Relaxed structures: Ni4Ag3

In Ni4Ag3, every Ag atom was replaced by Zn, Pd or Au. Each began in the structure of Ni4Ag3, and the atoms and the lattice relaxed within its symmetry.

Ni4Ag3 (I4/mmm), spin-polarized, relaxed in BEEF-vdW (VASP):
{"group": "I4/mmm", "cell": {"a": 2.79, "c": 25.631}, "sites": [["Ag", "2a", 0, 0, 0], ["Ag", "4e", 0, 0, 0.2944], ["Ni", "4e", 0, 0, 0.1299], ["Ni", "4e", 0, 0, 0.4244]]}

Ni4Zn3 (I4/mmm), relaxed in BEEF-vdW (VASP):
{"group": "I4/mmm", "cell": {"a": 2.662, "c": 24.399}, "sites": [["Ni", "4e", 0, 0, 0.1368], ["Ni", "4e", 0, 0, 0.4298], ["Zn", "2a", 0, 0, 0], ["Zn", "4e", 0, 0, 0.294]]}

Ni4Zn3 (I4/mmm), relaxed in r2SCAN (our DFT code):
{"group": "I4/mmm", "cell": {"a": 2.594, "c": 24.101}, "sites": [["Ni", "4e", 0, 0, 0.1373], ["Ni", "4e", 0, 0, 0.4296], ["Zn", "2a", 0, 0, 0], ["Zn", "4e", 0, 0, 0.2933]]}

Ni4Pd3 (I4/mmm), spin-polarized, relaxed in BEEF-vdW (VASP):
{"group": "I4/mmm", "cell": {"a": 2.72, "c": 24.949}, "sites": [["Ni", "4e", 0, 0, 0.1345], ["Ni", "4e", 0, 0, 0.4261], ["Pd", "2a", 0, 0, 0], ["Pd", "4e", 0, 0, 0.2925]]}

Ni4Pd3 (I4/mmm), spin-polarized, relaxed in r2SCAN (our DFT code):
{"group": "I4/mmm", "cell": {"a": 2.674, "c": 24.557}, "sites": [["Ni", "4e", 0, 0, 0.1344], ["Ni", "4e", 0, 0, 0.4259], ["Pd", "2a", 0, 0, 0], ["Pd", "4e", 0, 0, 0.2926]]}

Ni4Au3 (I4/mmm), spin-polarized, relaxed in BEEF-vdW (VASP) (doubtful: it relaxed to a cell whose proportions differ from the given one's by over 8%):
{"group": "I4/mmm", "cell": {"a": 2.975, "c": 22.65}, "sites": [["Au", "2a", 0, 0, 0], ["Au", "4e", 0, 0, 0.2968], ["Ni", "4e", 0, 0, 0.1283], ["Ni", "4e", 0, 0, 0.425]]}

Ni4Pd3 (I4/mmm), held on the lattice of Ni4Ag3, spin-polarized, relaxed in PBEsol (our DFT code):
{"group": "I4/mmm", "cell": {"a": 2.696, "c": 25.189}, "sites": [["Ni", "4e", 0, 0, 0.135], ["Ni", "4e", 0, 0, 0.4263], ["Pd", "2a", 0, 0, 0], ["Pd", "4e", 0, 0, 0.2921]]}

Ni4Pd3 (I4/mmm), held on the lattice of Ni4Ag3, spin-polarized, relaxed in BEEF-vdW (VASP):
{"group": "I4/mmm", "cell": {"a": 2.785, "c": 25.72}, "sites": [["Ni", "4e", 0, 0, 0.1342], ["Ni", "4e", 0, 0, 0.4259], ["Pd", "2a", 0, 0, 0], ["Pd", "4e", 0, 0, 0.2929]]}

Ni4Pd3 (I4/mmm), held on the lattice of Ni4Ag3, spin-polarized, relaxed in r2SCAN (our DFT code):
{"group": "I4/mmm", "cell": {"a": 2.718, "c": 25.445}, "sites": [["Ni", "4e", 0, 0, 0.1343], ["Ni", "4e", 0, 0, 0.4258], ["Pd", "2a", 0, 0, 0], ["Pd", "4e", 0, 0, 0.2929]]}
